Relaxed structures: Pb8S5Se3

In Pb8S5Se3, one S atom in 10 (site 2 of 5) was replaced by Cl or As. All runs used one cell of 32 atoms, in which the atoms and the lattice relaxed.

Pb8S5Se3 (Pm), relaxed in LDA (CP2K):
{"group": "Pm", "cell": {"a": 7.198, "b": 4.157, "c": 13.784, "beta": 99.98}, "sites": [["Pb", "1a", 0.2517, 0, 0.7716], ["Pb", "1a", 0.5161, 0, 0.5147], ["Pb", "1a", 0.7557, 0, 0.2649], ["Pb", "1a", 0.9975, 0, 0.0154], ["Pb", "1b", 0.2556, 0.5, 0.2664], ["Pb", "1b", 0.5117, 0.5, 0.0113], ["Pb", "1b", 0.7622, 0.5, 0.7693], ["Pb", "1b", 0.9965, 0.5, 0.5215], ["S", "1a", 0.6329, 0, 0.8891], ["S", "1a", 0.8848, 0, 0.6468], ["S", "1b", 0.1279, 0.5, 0.8938], ["S", "1b", 0.6266, 0.5, 0.3867], ["S", "1b", 0.8766, 0.5, 0.1396], ["Se", "1a", 0.133, 0, 0.3959], ["Se", "1a", 0.3813, 0, 0.1381], ["Se", "1b", 0.3788, 0.5, 0.6412]]}

Cl substituting for S (site 2 of 5) in Pb8S5Se3 (Pm), 1 in 10, relaxed in r2SCAN (our DFT code):
32
Lattice="0 -8.6071 0 -7.4121 -4.3036 -0.016 2.4405 4.3036 -14.0088" pbc="T T T"
Pb -1.285 -2.079 -13.817
Pb 2.383 0 -13.799
Pb -1.285 2.079 -13.817
Pb -4.947 -8.607 -13.733
Se -2.486 -4.304 -12.084
Se -2.488 0 -12.102
S 1.231 -2.151 -12.008
S 1.231 2.151 -12.008
Pb -3.769 -6.436 -10.285
Pb -0.014 -4.304 -10.309
Pb -3.769 -2.171 -10.285
Pb 0.003 0 -10.273
S -1.229 -6.459 -8.557
S -1.229 -2.148 -8.557
Se -4.957 -8.607 -8.484
Se -4.961 -4.304 -8.48
Pb 1.134 -6.48 -6.752
Pb -2.421 -4.304 -6.849
Pb 1.134 -2.128 -6.752
Pb -2.407 0 -6.811
Se -3.7 -6.453 -5.013
Se -3.7 -2.154 -5.013
S -0.002 0 -4.964
S -0.007 -4.304 -4.923
Pb -5.08 -8.607 -3.299
Pb -1.176 -6.373 -3.324
Pb -1.176 -2.234 -3.324
Pb -4.998 -4.304 -3.225
Cl -2.465 -8.607 -1.583
S -2.462 -4.304 -1.561
S -6.169 -10.761 -1.469
S -6.169 -6.453 -1.469

Cl substituting for S (site 2 of 5) in Pb8S5Se3 (Pm), 1 in 10, relaxed in PBEsol (our DFT code):
32
Lattice="0 -8.5004 0 -7.318 -4.2502 -0.0138 2.4133 4.2502 -13.8326" pbc="T T T"
Pb -4.883 -8.5 -13.569
Pb -1.233 -2.057 -13.626
Pb 2.358 0 -13.623
Pb -1.233 2.057 -13.626
Se -2.456 -4.25 -11.938
S 1.195 -2.122 -11.88
Se -2.456 0 -11.935
S 1.195 2.122 -11.88
Pb -0.009 -4.25 -10.173
Pb -3.695 -6.358 -10.136
Pb -3.695 -2.143 -10.136
Pb 0.013 0 -10.148
S -1.231 -6.376 -8.471
S -1.231 -2.125 -8.471
Se -4.897 -8.5 -8.374
Se -4.898 -4.25 -8.369
Pb -2.379 -4.25 -6.752
Pb -2.365 0 -6.717
Pb 1.126 -6.397 -6.65
Pb 1.126 -2.103 -6.65
Se -3.666 -6.375 -4.961
Se -3.666 -2.125 -4.961
S -0.008 -4.25 -4.882
S -0.007 0 -4.901
Pb -1.148 -6.298 -3.266
Pb -1.148 -2.202 -3.266
Pb -5.013 -8.5 -3.244
Pb -4.928 -4.25 -3.169
Cl -2.437 -8.5 -1.569
S -2.435 -4.25 -1.55
S -6.109 -10.628 -1.463
S -6.109 -6.373 -1.463

Cl substituting for S (site 2 of 5) in Pb8S5Se3 (Pm), 1 in 10, relaxed in LDA (CP2K):
32
Lattice="0 -8.3753 0 -7.2026 -4.1877 -0.0155 2.3717 4.1877 -13.6149" pbc="T T T"
Pb -4.809 -8.375 -13.364
Pb -1.217 -2.029 -13.416
Pb 2.321 0 -13.41
Pb -1.217 2.029 -13.416
Se -2.419 0 -11.755
Se -2.423 -4.188 -11.747
S 1.175 -2.089 -11.687
S 1.175 2.089 -11.687
Pb -3.642 -6.265 -9.982
Pb -0.012 -4.188 -10.015
Pb -3.642 -2.111 -9.982
Pb 0.008 0 -9.991
S -1.213 -6.281 -8.336
S -1.213 -2.094 -8.336
Se -4.824 -8.375 -8.243
Se -4.822 -4.188 -8.242
Pb -2.345 -4.188 -6.647
Pb -2.332 0 -6.612
Pb 1.109 -6.303 -6.548
Pb 1.109 -2.073 -6.548
Se -3.609 -6.281 -4.883
Se -3.609 -2.094 -4.883
S -0.008 -4.188 -4.801
S -0.009 0 -4.823
Pb -4.929 -8.375 -3.194
Pb -1.133 -6.209 -3.214
Pb -1.133 -2.166 -3.214
Pb -4.847 -4.188 -3.122
Cl -2.398 -8.375 -1.546
S -2.399 -4.188 -1.523
S -6.012 -10.472 -1.438
S -6.012 -6.278 -1.438

As substituting for S (site 2 of 5) in Pb8S5Se3 (Pm), 1 in 10, relaxed in r2SCAN (our DFT code):
32
Lattice="0 -8.5231 0 -7.3875 -4.2615 -0.0003 2.462 4.2615 -14.0199" pbc="T T T"
Pb -1.178 -6.383 -13.882
Pb -1.178 -2.14 -13.882
Pb 2.404 -4.262 -13.81
Pb 2.407 0 -13.79
Se -2.468 -4.262 -12.08
S 1.229 -2.126 -12.042
Se -2.46 0 -12.023
S 1.229 2.126 -12.042
Pb -3.697 -6.393 -10.29
Pb 0.006 -4.262 -10.303
Pb -3.697 -2.13 -10.29
Pb 0.009 0 -10.305
S -1.227 -6.393 -8.575
S -1.227 -2.131 -8.575
Se -4.932 -8.523 -8.484
Se -4.934 -4.262 -8.497
Pb -2.373 -4.262 -6.797
Pb -2.382 0 -6.809
Pb 1.149 -6.383 -6.704
Pb 1.149 -2.14 -6.704
S -0.009 -4.262 -5.069
Se -3.695 -6.387 -5.026
Se -3.695 -2.136 -5.026
S 0.006 0 -4.977
Pb -4.936 -8.523 -3.17
Pb -1.202 -6.409 -3.216
Pb -4.963 -4.262 -3.219
Pb -1.202 -2.115 -3.216
As -2.452 -8.523 -1.558
S -2.456 -4.262 -1.561
S -6.165 -10.652 -1.483
S -6.165 -6.394 -1.483

As substituting for S (site 2 of 5) in Pb8S5Se3 (Pm), 1 in 10, relaxed in PBEsol (our DFT code):
32
Lattice="0 -8.4193 0 -7.2972 -4.2097 0.0001 2.4327 4.2097 -13.8524" pbc="T T T"
Pb -1.161 -6.307 -13.717
Pb -1.161 -2.112 -13.717
Pb 2.368 -4.21 -13.642
Pb 2.378 0 -13.631
Se -2.44 -4.21 -11.94
S 1.216 -2.102 -11.896
Se -2.427 0 -11.887
S 1.216 2.102 -11.896
Pb -3.652 -6.317 -10.169
Pb 0.01 -4.21 -10.183
Pb -3.652 -2.102 -10.169
Pb 0.004 0 -10.18
S -1.21 -6.317 -8.476
S -1.21 -2.102 -8.476
Se -4.875 -8.419 -8.378
Se -4.871 -4.21 -8.382
Pb -2.345 -4.21 -6.715
Pb -2.345 0 -6.725
Pb 1.132 -6.309 -6.627
Pb 1.132 -2.11 -6.627
Se -3.649 -6.306 -4.967
S -0.005 -4.21 -4.982
Se -3.649 -2.113 -4.967
S 0.004 0 -4.918
Pb -1.18 -6.323 -3.184
Pb -4.899 -4.21 -3.172
Pb -1.18 -2.096 -3.184
Pb -4.894 -8.419 -3.137
S -2.429 -4.21 -1.551
S -6.09 -10.519 -1.461
As -2.422 -8.419 -1.544
S -6.09 -6.32 -1.461

As substituting for S (site 2 of 5) in Pb8S5Se3 (Pm), 1 in 10, relaxed in LDA (CP2K):
32
Lattice="0 -8.2873 0 -7.1798 -4.1436 -0.0005 2.3924 4.1436 -13.6344" pbc="T T T"
Pb -1.145 -6.203 -13.501
Pb -1.145 -2.084 -13.501
Pb 2.331 -4.144 -13.433
Pb 2.336 0 -13.417
Se -2.399 -4.144 -11.75
S 1.197 -2.065 -11.707
Se -2.387 0 -11.699
S 1.197 2.065 -11.707
Pb -3.595 -6.219 -10.011
Pb 0.002 -4.144 -10.018
Pb -3.595 -2.068 -10.011
Pb 0.005 0 -10.025
S -1.19 -6.214 -8.341
Se -4.791 -4.144 -8.255
S -1.19 -2.073 -8.341
Se -4.794 -8.287 -8.248
Pb -2.308 -4.144 -6.611
Pb -2.316 0 -6.62
Pb 1.113 -6.208 -6.524
Pb 1.113 -2.079 -6.524
Se -3.59 -6.209 -4.889
S -0.003 -4.144 -4.907
Se -3.59 -2.078 -4.889
S 0.008 0 -4.841
Pb -4.804 -8.287 -3.09
Pb -1.169 -6.228 -3.131
Pb -4.827 -4.144 -3.126
Pb -1.169 -2.059 -3.131
As -2.381 -8.287 -1.517
S -2.385 -4.144 -1.524
S -5.99 -10.358 -1.437
S -5.99 -6.217 -1.437
